Crystal record: CoNiGeSi (P21/m)

The starting structure is that of NiGe (Pnma), with 1/2 of the Ni replaced by Co and 1/2 of the Ge replaced by Si in one ordered arrangement.

The geometry is from PBEsol (VASP, 500 eV cutoff) under symmetry constraints. Values from the machine-learned potential MACE-MPA-0 follow a separate relaxation.

Computing times, on virtual CPUs of a shared server
Method | k-points | One run
PBEsol (VASP) | 7×11×6 | 3.7 min on 4 CPUs
MACE-MPA-0 | n/a | under 1 s on 1 CPU
One run is the wall time to compute the 8-atom cell from scratch, at fixed geometry with those k-points, plus any analysis of its bands, orbitals and charges, which differs between methods.

The density of states is a broadened average over interpolated bands, and can be 20% or more from the value at the Fermi level itself. The properties listed below are for a state with no moment on Co or Ni.

data_CoNiGeSi
_symmetry_space_group_name_H-M 'P21/m'
_symmetry_Int_Tables_number 11
_cell_length_a 5.192
_cell_length_b 3.24
_cell_length_c 5.851
_cell_angle_alpha 90
_cell_angle_beta 90.41
_cell_angle_gamma 90
loop_
_atom_site_label
_atom_site_fract_x
_atom_site_fract_y
_atom_site_fract_z
Si1 0.6979 0.25 0.0746
Co1 0.0088 0.25 0.813
Ni1 0.5029 0.25 0.7069
Ge1 0.1844 0.25 0.4221

Formation energy (eV/atom): PBEsol gives −0.469, MACE-MPA-0 gives −0.394
Volume per atom (Å³): PBEsol gives 12.30, MACE-MPA-0 gives 12.65
Bulk modulus (GPa): MACE-MPA-0 gives 155
Density of states at E_F (states/eV per atom): PBEsol gives 0.40
Highest phonon at Γ (cm⁻¹): PBEsol gives 412, MACE-MPA-0 gives 359

It has no band gap in PBEsol, and the states at the Fermi level are mainly Co d and Ni d.

At 0 K, PBEsol finds no imaginary vibration at the zone centre.